Orthorhombic Ti6V6Cr2Cu from first principles

This crystal was derived from Ti2V2Mn (I4/mmm) by replacing Mn by Cu, then replacing 66.7% of the Cu by Cr in an ordered pattern.

The geometry is from r2SCAN (our DFT code, 500 eV cutoff) under symmetry constraints. Values from PBEsol (our DFT code) and the machine-learned potential MACE-MPA-0 follow a separate relaxation.

Computing times, on virtual CPUs of a shared AMD EPYC server
Method | k-points | One run
r2SCAN (our DFT code) | 8×8×8 | 2 min on 8 CPUs
r2SCAN (VASP) | 8×8×8 | not given
PBEsol (our DFT code) | 8×8×8 | 1.9 min on 4 CPUs
r2SCAN+rVV10 (our DFT code) | 8×8×8 | 2.7 min on 4 CPUs
MACE-MPA-0 | n/a | under 1 s on 1 CPU
One run is the wall time to compute the 15-atom cell from scratch, at fixed geometry with those k-points, plus any analysis of its bands, orbitals and charges, which differs between methods.

r2SCAN tends to overstate a metal's moments. The density of states is a broadened average over interpolated bands, and can be 20% or more from the value at the Fermi level itself. The spins were started parallel, and another order may lie lower.

The crystal is orthorhombic (Fmmm). Its primitive cell in POSCAR format:
Ti6V6Cr2Cu
1.0
-3.071 3.071 0
6.1586 3.0876 0
1.5355 -1.5355 -7.7491
Ti V Cr Cu
6 6 2 1
Direct
0.6018 0.998 0.2056
0.9371 0.6687 0.2056
0.2694 0.3333 0.2055
0.3962 0.998 0.7944
0.7315 0.6687 0.7944
0.0639 0.3333 0.7945
0.7957 0.0034 0.5879
0.1256 0.6632 0.5879
0.4563 0.3333 0.5793
0.2077 0.0034 0.4121
0.5376 0.6632 0.4121
0.877 0.3333 0.4207
0.9956 0.9913 0
0.3377 0.6754 0
0.6667 0.3333 0

Property | Method and value
Formation energy (eV/atom) | PBEsol gives 0.026, MACE-MPA-0 gives 0.021
Spin moment per atom (μB) | PBEsol gives 0.08
Volume per atom (Å³) | PBEsol gives 13.90, MACE-MPA-0 gives 14.23
Bulk modulus (GPa) | MACE-MPA-0 gives 124
Density of states within 0.4 eV of E_F (states/eV per atom) | PBEsol gives 1.46

At 0 K, PBEsol finds no imaginary vibration at the zone centre. In r2SCAN it is unstable against its elements.